Tetragonal Ca2Pd from first principles

This crystal was derived from Ca2Rh (I4/mcm) by replacing Rh by Pd.

How was it computed?
The geometry is from PBEsol (420 eV cutoff) under symmetry constraints. Values from the machine-learned potential PET-OMat-S follow a separate relaxation.

Computing times, on virtual CPUs of a shared AMD EPYC server
Method | k-points | One run
PBEsol | 8×8×8 | 32 s on 1 CPU
r2SCAN | 8×8×8 | 57 s on 1 CPU
HSE06 | 7×7×7 | 55 s on 6 CPUs
HISS+SOC | 7×7×7 | 3.6 min on 16 CPUs
PET-OMat-S | n/a | under 1 s on 1 CPU
One run is the wall time to compute the 6-atom cell from scratch, at fixed geometry with those k-points, plus any analysis of its bands, orbitals and charges, which differs between methods.

The plasma energy is the unscreened one, from the bands' slopes on the Fermi surface, which was sampled on a fine grid of its own, and not on the k-mesh. It is not the plasmon's energy, which is shifted by transitions between bands. Among metals that have been measured, Drude fits to optical data mostly come within 10% of such values for simple and noble metals. They are up to about 40% lower for transition metals and their compounds, and lower still for strongly correlated ones. The mean over directions is a root mean square. The resistivity is only the part that phonons cause in a perfect, ordered crystal, by the Boltzmann equation with harmonic phonons and no thermal expansion. In tests, half of 74 compounds measured 1.1 to 2 times r2SCAN's value, or 1.2 to 2.1 times PBEsol's, in part from their defects. A quarter measured more, carbides often several times as much, and a few about a third less than was computed. The mean over directions is the inverse of the mean conductivity, and is near a polycrystal's value.

Where are the atoms?
The crystal is tetragonal (I4/mcm). Its primitive cell in fractional coordinates:
a, b, c = 5.922, 5.922, 5.922 Å; α, β, γ = 105.82°, 105.82°, 117.05°
Ca 0.6786 0.1786 0.8571
Ca 0.3214 0.8214 0.1429
Ca 0.1786 0.3214 0.5
Ca 0.8214 0.6786 0.5
Pd 0.25 0.25 0
Pd 0.75 0.75 0

What does the calculation predict?
Property | PBEsol | PET-OMat-S
Formation energy (eV/atom) | −0.499 | −0.523
Volume per atom (Å³) | 26.29 | 27.66
Resistivity from phonons at 300 K (mean over directions), in μΩ cm | 13.5 | n/a
Drude plasma energy (mean over directions), in eV | 3.48 | n/a

It has no band gap in PBEsol. It has none in HSE06 or HISS+SOC either.

What is known of its stability?
At 0 K, PBEsol finds no imaginary vibration in a supercell of 48 atoms.